Computed properties of Ga4AlIn3As6Sb2 (Cm)

This crystal was modelled from Ga2Al2As3Sb (Cmm2; itself made from AlAs by substitution) by replacing 75% of the Al by In in an ordered pattern.

VASP relaxed the cell in r2SCAN, with PBE PAW potentials (Al, Ga_d, As, In_d, Sb), a 450 eV cutoff, Gaussian smearing of 0.02 eV. That geometry also served for the hybrid HSE06 (VASP). A copy was also relaxed with PBEsol (VASP).

Computing times, on virtual CPUs of a shared Intel Xeon server
Method | k-points | One run
r2SCAN (VASP) | 4×4×4 | not given
r2SCAN (GPAW) | 4×4×4 | 6 min on 8 CPUs
PBEsol (VASP) | 4×4×4 | not given
HSE06 (VASP) | 2×2×2 | not given
One run is the wall time to compute the 16-atom cell from scratch, at fixed geometry with those k-points, plus any analysis of its bands, orbitals and charges, which differs between methods. Semilocal runs correct the energies, forces and stresses of HSE06 (VASP) for a coarse k-mesh, and a single run's time leaves them out.

Spin-orbit coupling is left out of the properties listed below, though the crystal holds Sb. The HSE06 k-mesh is coarse, which can put its gap about 0.1 eV off.

The crystal is monoclinic, Cm (No. 8), with a = 14.591 Å, b = 8.415 Å, c = 8.394 Å, β = 125.0°. Its sites are In 2a (0.5048, 0, 0.246), 2a (0.0034, 0, 0.744), 2a (0.5049, 0, 0.764); Al 2a (0.0047, 0, 0.264); Ga 4b (0.2460, 0.242, 0.745), 4b (0.2464, 0.258, 0.246); As 4b (0.1291, 0.240, 0.379), 4b (0.1345, 0.250, 0.885), 2a (0.3640, 0, 0.864), 2a (0.8695, 0, 0.360); Sb 2a (0.8704, 0, 0.879), 2a (0.3664, 0, 0.367).

Property | Method and value
Band gap (eV) | r2SCAN gives 0.21, HSE06 gives 0.56
Formation energy (eV/atom) | r2SCAN gives −0.351, PBEsol gives −0.196
Volume per atom (Å³) | r2SCAN gives 26.37, PBEsol gives 26.22
Harmonic-mean electron mass (m_e) | HSE06 gives 0.049

The r2SCAN gap is so narrow that the bands may be crossed or inverted. The tight-binding model GFN1-xTB has no result, as it failed a test of convergence.

At 0 K, the machine-learned potential PET-MAD-S 1.6 finds no imaginary vibration at the zone centre. Its r2SCAN energy of mixing from Ga2Al2As3Sb and Ga2In2As3Sb in the Cmm2 structure is +6 meV/atom.